Sc3CrN4 (P2/c)

This crystal was modelled from Sc3MoN4 (P2/c) by replacing Mo by Cr.

VASP relaxed the cell in r2SCAN, with PBE PAW potentials (N, Sc_sv, Cr), a 520 eV cutoff, Gaussian smearing of 0.1 eV. A copy was also relaxed with PBEsol (VASP) and the machine-learned potential PET-OMat-S.

Computing times, on virtual CPUs of a shared Intel Xeon server
Method | k-points | One run
r2SCAN (VASP) | 6×5×6 | not given
PBEsol (VASP) | 6×5×6 | not given
HSE06 (VASP) | 4×3×4 | not given
PET-OMat-S | n/a | under 1 s on 1 CPU
PBEsol+DMFT (w2dynamics) | 8×8×6 | 19 min on 8 CPUs
One run is the wall time to compute the 16-atom cell from scratch, at fixed geometry with those k-points, plus any analysis of its bands, orbitals and charges, which differs between methods. DMFT's k-points and times are for primitive cells, which can have fewer atoms, and one run covers its bands and all the iterations of its loop.

r2SCAN tends to overstate a metal's moments. The density of states is a broadened average over interpolated bands, and can be 20% or more from the value at the Fermi level itself. Bulk Sc3CrN4 was computed with parallel spins. At its relaxed geometry under PBEsol, one antiparallel start ends about 75 meV per magnetic atom lower, so the moment, gap and stability given are not the ground state's.

Monoclinic, P2/c (No. 13), with a = 5.393 Å, b = 6.253 Å, c = 5.427 Å, β = 109.5°
N 4g (0.740, 0.118, 0.501), 4g (0.252, 0.629, 0.004)
Sc 2e (0, 0.123, 1/4), 2e (0, 0.628, 1/4), 2f (1/2, 0.370, 1/4)
Cr 2f (1/2, 0.126, 3/4)

Property | r2SCAN | PBEsol | PET-OMat-S
Formation energy (eV/atom) | −1.857 | −1.704 | −1.599
Spin moment per atom (μB) | 0.37 | 0.33 | n/a
Volume per atom (Å³) | 10.79 | 10.41 | 10.78
Bulk modulus (GPa) | n/a | n/a | 211
Density of states within 0.4 eV of E_F (states/eV per atom) | 0.08 | 0.23 | n/a

It has no band gap in r2SCAN, and the states at the Fermi level are mainly Cr d and N p. Dynamical mean-field theory (PBEsol+DMFT in w2dynamics; U = 5.7 eV and J = 0.7 eV on Cr d; a static U of 6 eV on N p) describes the paramagnet at 600 K. Such results depend on U and J, and a gap is typically 0.6 eV off. The paramagnet is an insulator, whose states are 56% Cr d just below the gap and 43% just above. It has a gap of about 0.9 eV and unscreened d moments of up to 2.8 μB.

At 0 K, PET-OMat-S finds no imaginary vibration in a supercell of 64 atoms.